Relaxed structures: Ga2AlP2As

In Ga2AlP2As, every As atom was replaced by N or Sb. Each began in the structure of Ga2AlP2As, and the atoms and the lattice relaxed within its symmetry.

Ga2AlP2As (P3m1), relaxed in PBE (VASP):
{"group": "P3m1", "cell": {"a": 3.949, "c": 9.673}, "sites": [["Al", "1a", 0, 0, 0.34], ["As", "1b", "1/3", "2/3", 0.2501], ["Ga", "1b", "1/3", "2/3", 0.9932], ["Ga", "1c", "2/3", "1/3", 0.6669], ["P", "1a", 0, 0, 0.5862], ["P", "1c", "2/3", "1/3", 0.9135]]}

Ga2AlP2N (P3m1), relaxed in PBE (VASP):
{"group": "P3m1", "cell": {"a": 3.64, "c": 9.043}, "sites": [["Al", "1a", 0, 0, 0.3042], ["Ga", "1b", "1/3", "2/3", 0.0313], ["Ga", "1c", "2/3", "1/3", 0.6674], ["N", "1b", "1/3", "2/3", 0.2521], ["P", "1a", 0, 0, 0.5665], ["P", "1c", "2/3", "1/3", 0.9284]]}

Ga2AlP2Sb (P3m1), relaxed in PBE (VASP):
{"group": "P3m1", "cell": {"a": 4.065, "c": 10.004}, "sites": [["Al", "1a", 0, 0, 0.3561], ["Ga", "1b", "1/3", "2/3", 0.9797], ["Ga", "1c", "2/3", "1/3", 0.6674], ["P", "1a", 0, 0, 0.5935], ["P", "1c", "2/3", "1/3", 0.9065], ["Sb", "1b", "1/3", "2/3", 0.2469]]}

Ga2AlP2Sb (P3m1), held on the lattice of Ga2AlP2As, relaxed in PBE (VASP):
{"group": "P3m1", "cell": {"a": 3.949, "c": 9.673}, "sites": [["Al", "1a", 0, 0, 0.3567], ["Ga", "1b", "1/3", "2/3", 0.9784], ["Ga", "1c", "2/3", "1/3", 0.667], ["P", "1a", 0, 0, 0.5955], ["P", "1c", "2/3", "1/3", 0.9074], ["Sb", "1b", "1/3", "2/3", 0.245]]}
